Orthorhombic AuInSnO4 from first principles

This crystal was derived from CuInSnO4 (Pmc21; itself made from Cd2SnO4 by substitution) by replacing Cu by Au.

r2SCAN: meta-GGA DFT (our DFT code), gave the structure
PBE: plane-wave DFT (our DFT code), relaxed for itself
SevenNet-l3i5: machine-learned potential, relaxed for itself

Computing times, on virtual CPUs of a shared Intel Xeon (Granite Rapids) server
Method | k-points | One run
r2SCAN (our DFT code) | 9×6×3 | 4.3 min on 1 CPU
r2SCAN (VASP) | 9×6×3 | not given
PBE (our DFT code) | 9×6×3 | 2.4 min on 1 CPU
r2SCAN (our DFT code, second run) | 9×6×3 | 77 s on 1 CPU
SevenNet-l3i5 | n/a | 1.2 s on 1 CPU
One run is the wall time to compute the 14-atom cell from scratch, at fixed geometry with those k-points, plus any analysis of its bands, orbitals and charges, which differs between methods.

A machine-learned potential finds that this structure, once disturbed, distorts and gains at least 76 meV per atom. The density of states is a broadened average over interpolated bands, and can be 20% or more from the value at the Fermi level itself. The orbitals' densities at the program's own Fermi level add up to more than the r2SCAN density of states. Two such values in three are over 10% too low, and some by half.

Method | Formation energy (eV/atom) | Volume per atom (Å³) | Density of states within 0.4 eV of E_F (states/eV per atom)
r2SCAN | −1.269 | 13.23 | 0.04
PBE | −1.052 | 13.83 | 0.09
SevenNet-l3i5 | −1.083 | 13.95 | n/a

It has no band gap in r2SCAN.

At 0 K, SevenNet-l3i5 finds it unstable, with imaginary vibration at the zone centre (down to 107i cm⁻¹).

The crystal is orthorhombic (Pmc21). Its primitive cell in fractional coordinates:
a, b, c = 3.2, 5.853, 9.892 Å; α, β, γ = 90°, 90°, 90°
O 0 0.9161 0.8219
O 0 0.4493 0.1287
O 0 0.5507 0.6287
O 0 0.0839 0.3219
O 0.5 0.0913 0.5849
O 0.5 0.4242 0.3989
O 0.5 0.9087 0.0849
O 0.5 0.5758 0.8989
Au 0.5 0.7726 0.3665
Au 0.5 0.2274 0.8665
In 0.5 0.759 0.6958
In 0.5 0.241 0.1958
Sn 0 0.7258 0.0032
Sn 0 0.2742 0.5032